Ru2NiCuAl6 (Amm2)

The starting structure is that of Ru2Al3 (I4/mmm), with 1/4 of the Ru replaced by Cu and 1/4 of the Ru replaced by Ni in one ordered arrangement.

VASP relaxed the cell in r2SCAN, with PBE PAW potentials (Al, Ni, Cu, Ru_pv), a 500 eV cutoff, Gaussian smearing of 0.1 eV. That geometry also served for the hybrid HSE06 (VASP). A copy was also relaxed with PBEsol (VASP).

Computing times, on virtual CPUs of a shared Intel Xeon server
Method | k-points | One run
r2SCAN (VASP) | 8×8×8 | not given
r2SCAN (GPAW) | 8×8×8 | 9.3 min on 8 CPUs
PBEsol (VASP) | 8×8×8 | not given
SCAN+rVV10 (VASP) | 8×8×8 | not given
HSE06 (VASP) | 8×8×8 | not given
One run is the wall time to compute the 10-atom cell from scratch, at fixed geometry with those k-points, plus any analysis of its bands, orbitals and charges, which differs between methods. HSE06 (VASP) takes its exact exchange from every second k-point along each axis.

A machine-learned potential finds that this structure, once disturbed, distorts and gains at least 9 meV per atom. The properties listed below are for a state with no moment on Ni. HSE06 tends to make a metal's bands too wide and its moments too large, so a GGA is often nearer to measurement. The density of states is a broadened average over interpolated bands, and can be 20% or more from the value at the Fermi level itself.

Property | r2SCAN | HSE06 | PBEsol
Formation energy (eV/atom) | −0.508 | n/a | −0.456
Volume per atom (Å³) | 13.32 | n/a | 13.32
Density of states at E_F (states/eV per atom) | 0.45 | 0.29 | 0.47

It has no band gap in r2SCAN, and the states at the Fermi level are mainly Ru d and Ni d. It has none in HSE06 either.

At 0 K, the machine-learned potential PET-OMat-S finds almost no stiffness against one strain.

The crystal is orthorhombic (Amm2). Its primitive cell in JSON:
{"lattice_angstrom": [[4.3175, 0.0, 0.0], [0.0, 2.1595, 7.1411], [0.0, -2.1595, 7.1411]], "species": ["Al", "Al", "Al", "Al", "Al", "Al", "Ni", "Cu", "Ru", "Ru"], "fractional": [[0.0, 0.9976, 0.9976], [0.0, 0.1924, 0.1924], [0.0, 0.8056, 0.8056], [0.5, 0.4998, 0.4998], [0.5, 0.6957, 0.6957], [0.5, 0.3109, 0.3109], [0.0, 0.3983, 0.3983], [0.5, 0.0996, 0.0996], [0.0, 0.604, 0.604], [0.5, 0.8962, 0.8962]]}